MnInFeO4 (Imma)

The starting structure is that of ZnFeGaO4 (Imma), with Ga replaced by In, and Zn replaced by Mn.

Method
VASP relaxed the atoms and the lattice in PBE+U, with PBE PAW potentials (O, Mn_pv, Fe_pv, In_d), a 520 eV cutoff, Gaussian smearing of 0.05 eV, U = 3.9 eV on Mn d, U = 5.3 eV on Fe d and 5×5×5 k-points along the computed cell's own vectors. r2SCAN was run once at that geometry, with no U, from the same starting spins. The spins are collinear and spin–orbit coupling is left out, so no moment has an orbital part. An atom's moment is the part within a sphere round it, so the atoms' moments needn't add up to the cell's. In a test, such moments on V to Ni lay typically 0.2 to 0.4 μB from measured ordered moments. In a test, a search of spin orders like the one below ended with antiparallel spins for three in four known antiferromagnets, and with parallel ones for seven in eight ferromagnets.

Computing times, on virtual CPUs of a shared Intel Xeon server
Method | k-points | Work | Runs | Total CPU time
PBE+U (VASP) | 5×5×5 | 1 cell of 14 atoms, relaxed | 6 | 54 min
r2SCAN (VASP) | 5×5×5 | 1 cell of 14 atoms, fixed geometry | 1 | 33 min
A total includes any relaxation, mostly from another method's geometry, and further runs for band edges, spin states, other properties or references, whose cells and meshes can differ.

The PBE+U formation energy is against the pure elements, each relaxed by the same method but with no U on Mn or Fe. It includes the fitted corrections of Wang et al. (2021) that the Materials Project uses: −0.687 eV for each O, −1.668 eV for each Mn and −2.256 eV for each Fe. In a test on known compounds, such values lay typically 0.05 eV per atom from measured enthalpies, and over 0.18 in one case of ten. It doesn't show whether the crystal is stable against other compounds.

Results
Net spin moment of the 14-atom cell: PBE+U gives 0.00 μB, r2SCAN gives 0.00 μB
Formation energy: PBE+U gives −1.897 eV/atom
Volume: PBE+U gives 12.60 Å³ per atom

In PBE+U the state given has antiparallel spins that cancel, and a gap at the computed k-points. Its spins started with sizes of 5 μB on Mn and 5 μB on Fe. The crystal was first relaxed from a start with parallel spins, and two other patterns of signs were then tried at that geometry. The lower lay 82 meV per atom of Fe or Mn below the first state, so it was relaxed in its turn and is the one given. The first had parallel spins, with a net moment of 20.00 μB for this cell. An order that wasn't tried may lie lower. The relaxation kept the symmetry of the atoms and their starting spins. Any distortions of under 0.02 Å were then averaged out.

Structure
The crystal is orthorhombic, Imma (No. 74), with a = 6.195 Å, b = 6.380 Å, c = 8.927 Å. These and the sites are of the conventional cell, and the computed one has 14 atoms.

Element | Site | Position | Spin moment in PBE+U (μB) | Spin moment in r2SCAN (μB)
O | 8h | 0, 0.0295, 0.2532 | −0.14 | −0.17
O | 8i | 0.2613, 1/4, 0.0193 | −0.06 | −0.06
Mn | 4e | 0, 3/4, 0.1267 | 4.55 | 4.41
Fe | 4c | 1/4, 1/4, 1/4 | −4.28 | −4.10
In | 4b | 0, 0, 1/2 | 0.01 | 0.01